BaSrRhSi (R3m)

This crystal was built from BaSrRhGe (R3m) by replacing Ge by Si.

We optimised the atoms and lattice with plane-wave r2SCAN in VASP, keeping the symmetry. For comparison we relaxed it with PBEsol (GPAW) and the machine-learned potential PET-OMat-S.

Computing times, on virtual CPUs of a shared AMD EPYC server
Method | k-points | One run
r2SCAN (VASP) | 9×9×9 | not given
r2SCAN (GPAW) | 9×9×9 | 9.8 min on 8 CPUs
PBEsol (GPAW) | 9×9×9 | 2.6 min on 8 CPUs
LAK (VASP) | 9×9×9 | not given
r2SCAN-L (VASP) | 9×9×9 | not given
PET-OMat-S | n/a | under 1 s on 1 CPU
PBEsol+DMFT (w2dynamics) | 10×10×10 | not given
One run is the wall time to compute the 4-atom cell from scratch, at fixed geometry with those k-points, plus any analysis of its bands, orbitals and charges, which differs between methods. DMFT's k-points and times are for primitive cells, which can have fewer atoms, and one run covers its bands and all the iterations of its loop.

The Fermi velocity is from interpolated bands, which at times puts it 10 to 20% too low. The density of states is a broadened average over interpolated bands, and can be 20% or more from the value at the Fermi level itself.

The crystal is trigonal (R3m). Its primitive cell in extended XYZ format, in Å:
4
Lattice="2.1132 -3.6601 0 2.1132 3.6601 0 -2.1132 1.22 8.7077" pbc="T T T"
Si 0 0 6.437
Sr 2.113 1.22 4.354
Rh 0 2.44 6.495
Ba 0 0 0

Method | Formation energy (eV/atom) | Volume per atom (Å³) | Density of states at E_F (states/eV per atom) | Mean Fermi velocity (10⁵ m/s)
r2SCAN | −0.569 | 33.67 | 0.90 | 2.7
PBEsol | −0.515 | 32.63 | 1.00 | 2.4
PET-OMat-S | −0.507 | 33.67 | n/a | n/a

It has no band gap in r2SCAN. With 13×13×13 k-points in place of 9×9×9, r2SCAN gives a mean Fermi velocity of 3.2 × 10⁵ m/s. Dynamical mean-field theory (PBEsol+DMFT in w2dynamics; U = 4.5 eV and J = 0.67 eV on Rh d) describes the paramagnet at 600 K. Such results depend on U and J. The paramagnet is a Fermi liquid. It has a mass enhancement of 1.0 and no large unscreened d moment.

At 0 K, PET-OMat-S finds almost no stiffness against one strain.